Crystal record: InGa3As3Sb (Pm)

This crystal was modelled from InGa3P3Sb (Pm; itself made from GaP by substitution) by replacing P by As.

Structure relaxed by r2SCAN in our DFT code. Relaxed separately: the hybrid HSE06 (our DFT code) and PBEsol (our DFT code).

Computing times, on virtual CPUs of a shared AMD EPYC server
Method | k-points | One run
r2SCAN (our DFT code) | 4×6×4 | 73 s on 1 CPU
r2SCAN (VASP) | 4×6×4 | not given
PBEsol (our DFT code) | 4×6×4 | 54 s on 1 CPU
r2SCAN+rVV10 (VASP) | 4×6×4 | not given
HSE06 (our DFT code) | 4×6×4 | 1.8 min on 4 CPUs
SCAN0 (VASP) | 2×4×2 | not given
One run is the wall time to compute the 8-atom cell from scratch, at fixed geometry with those k-points, plus any analysis of its bands, orbitals and charges, which differs between methods. Semilocal runs correct the energies, forces and stresses of SCAN0 (VASP) for a coarse k-mesh, and a single run's time leaves them out.

Spin-orbit coupling is left out of the properties listed below, though the crystal holds Sb.

data_InGa3As3Sb
_symmetry_space_group_name_H-M 'Pm'
_symmetry_Int_Tables_number 6
_cell_length_a 7.231
_cell_length_b 4.174
_cell_length_c 7.238
_cell_angle_alpha 90
_cell_angle_beta 109.56
_cell_angle_gamma 90
loop_
_atom_site_label
_atom_site_fract_x
_atom_site_fract_y
_atom_site_fract_z
As1 0.377 0 0.1255
As2 0.8658 0 0.6361
As3 0.8709 0.5 0.1113
Ga1 0.9991 0 0.0009
Ga2 0.5056 0.5 0.0126
Ga3 0.5084 0 0.4902
In1 0.9857 0.5 0.4945
Sb1 0.3875 0.5 0.6289

At 0 K, r2SCAN finds no imaginary vibration at the zone centre.

Property | Method and value
Band gap (eV) | r2SCAN gives 0.00, HSE06 gives 0.18, PBEsol gives 0.00
Formation energy (eV/atom) | r2SCAN gives −0.338, HSE06 gives −0.339, PBEsol gives −0.196
Volume per atom (Å³) | r2SCAN gives 25.73, HSE06 gives 25.82, PBEsol gives 25.52
Bulk modulus (GPa) | HSE06 gives 61, PBEsol gives 59

It has no band gap in r2SCAN. The tight-binding model GFN1-xTB has no result, as it failed a test of convergence.